Computed properties of CePt2Zn3 (P6/mmm)

This crystal was built from CePd2Zn3 (P6/mmm) by replacing Pd by Pt.

How was it computed?
PBEsol: plane-wave DFT (VASP), gave the structure
MACE-MPA-0: machine-learned potential, relaxed for itself
r2SCAN: meta-GGA DFT (GPAW), relaxed for itself
MS1: meta-GGA DFT (VASP), at the PBEsol geometry

Computing times, on virtual CPUs of a shared Intel Xeon server
Method | k-points | One run
PBEsol (VASP) | 8×8×8 | not given
r2SCAN (GPAW) | 8×8×8 | 5.2 min on 8 CPUs
MS1 (VASP) | 8×8×8 | not given
MACE-MPA-0 | n/a | under 1 s on 1 CPU
One run is the wall time to compute the 6-atom cell from scratch, at fixed geometry with those k-points, plus any analysis of its bands, orbitals and charges, which differs between methods.

MS1 is a meta-GGA “made simple”, with one fitted parameter. The density of states is a broadened average over interpolated bands, and can be 20% or more from the value at the Fermi level itself. The spins were started parallel, and another order may lie lower.

Where are the atoms?
The crystal is hexagonal (P6/mmm). Its primitive cell in extended XYZ format, in Å:
6
Lattice="5.2633 0 0 -2.6316 4.5581 0 0 0 4.2805" pbc="T T T"
Zn 2.632 0 2.14
Zn 1.316 2.279 2.14
Zn -1.316 2.279 2.14
Pt 0 3.039 0
Pt 2.632 1.519 0
Ce 0 0 0

What is known of its stability?
At 0 K, MACE-MPA-0 finds no imaginary vibration in a supercell of 48 atoms.

What does the calculation predict?
Property | PBEsol | MACE-MPA-0 | r2SCAN | MS1
Formation energy (eV/atom) | −0.642 | −0.698 | −0.730 | n/a
Spin moment per atom (μB) | 0.10 | n/a | 0.17 | 0.16
Volume per atom (Å³) | 17.12 | 17.83 | 17.53 | n/a
Bulk modulus (GPa) | n/a | 110 | n/a | n/a
Density of states at E_F (states/eV per atom) | 1.41 | n/a | 1.26 | 1.01

It has no band gap in PBEsol, and the states at the Fermi level are mainly Ce f. In GPAW, PBEsol gives a spin moment per atom of 0.00 μB and a density of states at E_F of 1.56 states/eV per atom.